Relaxed structures: SnGeO4

One point defect at a time was put into SnGeO4: O vacancy (next to 1 Ge and 2 Sn); Ge vacancy; Ge-on-Sn antisite. The perfect cell has 24 atoms. Its lattice was held, and the atoms relaxed.

SnGeO4 (Pnc2), relaxed in LDA (CP2K):
{"group": "Pnc2", "cell": {"a": 4.954, "b": 4.489, "c": 5.496}, "sites": [["Ge", "2a", 0, 0, 0.1655], ["O", "4c", 0.1593, 0.2446, 0.892], ["O", "4c", 0.311, 0.7147, 0.611], ["Sn", "2b", 0.5, 0, 0.8285]]}

A neutral O vacancy (next to 1 Ge and 2 Sn) in SnGeO4 (Pnc2), 24-atom cell, relaxed in r2SCAN (VASP):
23
Lattice="-5.0067 4.5583 0 5.0067 4.5583 0 0 -4.5583 -5.5408" pbc="T T T"
O 1.598 -0.922 -4.983
O -1.566 0.926 -4.86
O 3.436 0.966 -4.882
O 1.541 3.566 -4.901
Ge 0.054 -0.004 -4.66
Ge -0.039 4.525 -4.646
Sn -2.571 2.298 -3.789
Sn 2.51 2.278 -3.685
O -4.246 1.15 -3.391
O -0.774 -1.154 -3.341
O 0.773 1.147 -3.34
O -0.834 3.314 -3.334
O -3.4 3.17 -2.11
O 1.576 3.254 -2.127
O -1.567 5.85 -2.118
Ge 0.049 2.317 -1.854
Ge -0.023 6.843 -1.825
Sn 2.629 4.812 -1.191
Sn -2.51 4.543 -0.922
O 0.779 1.095 -0.603
O -0.817 3.406 -0.597
O 4.206 3.461 -0.583
O 0.752 5.668 -0.597

A neutral O vacancy (next to 1 Ge and 2 Sn) in SnGeO4 (Pnc2), 24-atom cell, relaxed in PBEsol (Quantum ESPRESSO):
23
Lattice="-5.0132 4.5648 0 5.0132 4.5648 0 0 -4.5648 -5.5508" pbc="T T T"
O 1.598 -0.92 -5.012
O -1.569 0.928 -4.874
O 3.443 0.971 -4.898
O 1.539 3.562 -4.921
Ge 0.056 0 -4.664
Ge -0.038 4.531 -4.65
Sn -2.582 2.308 -3.815
Sn 2.515 2.283 -3.695
O -4.242 1.146 -3.387
O -0.781 -1.144 -3.332
O 0.782 1.14 -3.335
O -0.845 3.317 -3.331
O -3.399 3.165 -2.117
O 1.575 3.261 -2.14
O -1.562 5.852 -2.131
Ge 0.049 2.322 -1.854
Ge -0.023 6.856 -1.818
Sn 2.635 4.826 -1.205
Sn -2.513 4.548 -0.929
O 0.786 1.099 -0.594
O -0.825 3.404 -0.587
O 4.201 3.462 -0.573
O 0.758 5.681 -0.591

A neutral O vacancy (next to 1 Ge and 2 Sn) in SnGeO4 (Pnc2), 24-atom cell, relaxed in LDA (CP2K):
23
Lattice="-4.9544 4.4894 0 4.9544 4.4894 0 0 -4.4894 -5.4964" pbc="T T T"
O 1.573 -0.915 -4.956
O 3.402 0.957 -4.852
O 1.522 3.499 -4.877
O -1.549 0.917 -4.832
Ge 0.057 -0.001 -4.61
Ge -0.038 4.456 -4.598
Sn -2.548 2.269 -3.777
Sn 2.484 2.243 -3.664
O -4.195 1.128 -3.355
O -0.779 -1.123 -3.296
O 0.774 1.119 -3.303
O -0.834 3.263 -3.295
O -3.364 3.121 -2.102
O 1.558 3.209 -2.125
O -1.545 5.75 -2.115
Ge 0.054 2.291 -1.825
Ge -0.024 6.739 -1.794
Sn 2.609 4.75 -1.201
Sn -2.484 4.471 -0.925
O 0.779 1.081 -0.588
O -0.815 3.349 -0.581
O 4.152 3.402 -0.566
O 0.752 5.586 -0.586

A neutral Ge vacancy in SnGeO4 (Pnc2), 24-atom cell, spin-polarized, relaxed in r2SCAN (VASP):
23
Lattice="-5.0067 4.5583 0 5.0067 4.5583 0 0 -4.5583 -5.5408" pbc="T T T"
O -1.576 1.125 -5.015
O 1.576 3.433 -5.015
O 1.548 -0.987 -4.866
O 3.458 0.987 -4.866
Ge -0.003 0.068 -4.625
Ge 0.003 4.491 -4.625
Sn -2.64 2.205 -3.675
Sn 2.64 2.353 -3.675
O -0.874 -0.918 -3.447
O 0.817 1.214 -3.376
O -0.817 3.344 -3.376
O 0.874 5.476 -3.447
O -3.512 3.316 -2.171
O -1.495 5.801 -2.171
O -1.656 1.401 -2.054
O 1.656 3.157 -2.054
Ge 0 2.279 -1.925
Sn -2.503 4.558 -0.932
Sn 2.503 4.558 -0.882
O 0.706 1.022 -0.68
O -0.706 3.536 -0.68
O 4.236 3.476 -0.536
O 0.771 5.641 -0.536

A neutral Ge-on-Sn antisite in SnGeO4 (Pnc2), 24-atom cell, relaxed in r2SCAN (VASP):
24
Lattice="-5.0067 4.5583 0 5.0067 4.5583 0 0 -4.5583 -5.5408" pbc="T T T"
O 1.638 -0.948 -4.955
O 3.369 0.948 -4.955
O -1.523 0.966 -4.922
O 1.523 3.592 -4.922
Ge 0.056 -0.001 -4.668
Ge -0.056 4.559 -4.668
Sn -2.509 2.227 -3.693
Sn 2.509 2.331 -3.693
O -0.745 -1.177 -3.421
O -4.261 1.177 -3.421
O 0.8 1.204 -3.356
O -0.8 3.355 -3.356
O -3.455 3.253 -2.151
O -1.552 5.863 -2.151
O -1.635 1.219 -2.06
O 1.635 3.34 -2.06
Ge 0 2.279 -1.854
Ge 0 6.837 -1.879
Sn -2.503 4.558 -0.939
Ge 2.503 4.558 -0.88
O 0.789 1.116 -0.612
O -0.789 3.443 -0.612
O 4.134 3.495 -0.633
O 0.873 5.622 -0.633

A neutral Ge-on-Sn antisite in SnGeO4 (Pnc2), 24-atom cell, relaxed in LDA (CP2K):
24
Lattice="-4.9544 4.4894 0 4.9544 4.4894 0 0 -4.4894 -5.4964" pbc="T T T"
O 1.615 -0.942 -4.926
O 3.339 0.942 -4.926
O -1.505 0.962 -4.897
O 1.505 3.527 -4.897
Ge 0.054 0 -4.62
Ge -0.054 4.49 -4.62
Sn -2.482 2.193 -3.671
Sn 2.482 2.296 -3.671
O -0.747 -1.153 -3.381
O -4.207 1.153 -3.381
O 0.799 1.18 -3.32
O -0.799 3.31 -3.32
O -1.612 1.196 -2.054
O -3.423 3.215 -2.148
O 1.612 3.294 -2.054
O -1.531 5.764 -2.148
Ge 0 2.245 -1.827
Ge 0 6.734 -1.85
Sn -2.477 4.489 -0.94
Ge 2.477 4.489 -0.881
O 0.789 1.103 -0.595
O -0.789 3.386 -0.595
O 4.086 3.436 -0.617
O 0.869 5.543 -0.617
